OsAs4 (C2221)

This crystal was derived from FeP4 (C2221) by replacing Fe by Os, then replacing P by As.

r2SCAN: meta-GGA DFT (our DFT code), gave the structure
HSE06: hybrid DFT (our DFT code), at the r2SCAN geometry
PBEsol: plane-wave DFT (VASP), relaxed for itself
PET-OMat-S: machine-learned potential, relaxed for itself

Computing times, on virtual CPUs of a shared AMD EPYC server
Method | k-points | One run
r2SCAN (our DFT code) | 5×5×4 | 64 s on 1 CPU
PBEsol (VASP) | 5×5×4 | not given
TASK (VASP) | 5×5×4 | not given
HSE06 (our DFT code) | 3×3×2 | 74 s on 1 CPU
PET-OMat-S | n/a | under 1 s on 1 CPU
One run is the wall time to compute the 10-atom cell from scratch, at fixed geometry with those k-points, plus any analysis of its bands, orbitals and charges, which differs between methods.

Spin-orbit coupling is left out of the properties listed below, though the crystal holds Os.

Band gap (eV): r2SCAN gives 0.58, HSE06 gives 1.05, PBEsol gives 0.32
Formation energy (eV/atom): r2SCAN gives −0.133, PBEsol gives −0.082, PET-OMat-S gives −0.057
Volume per atom (Å³): r2SCAN gives 19.04, PBEsol gives 18.89, PET-OMat-S gives 19.67
Bulk modulus (GPa): PBEsol gives 131, PET-OMat-S gives 112
Harmonic-mean hole mass (m_e): r2SCAN gives 0.46, PBEsol gives 0.42
Shear modulus (GPa): PBEsol gives 78, PET-OMat-S gives 60
Debye temperature from elasticity (K): PBEsol gives 374, PET-OMat-S gives 332

In r2SCAN the gap is indirect; the valence edge is mainly Os d and As p; the conduction edge is mainly Os d, As p and As s.

At 0 K, r2SCAN finds no imaginary vibration at the zone centre.

The crystal is orthorhombic (C2221). Its primitive cell in extended XYZ format, in Å:
10
Lattice="2.758 -5.6775 0 2.758 5.6775 0 0 0 6.0811" pbc="T T T"
As 3.739 -3.56 0.79
As 1.777 3.56 3.831
As 3.739 3.56 5.291
As 1.777 -3.56 2.25
As 3.926 -0.193 1.206
As 1.59 0.193 4.247
As 3.926 0.193 4.875
As 1.59 -0.193 1.834
Os 2.758 -3.682 4.561
Os 2.758 3.682 1.52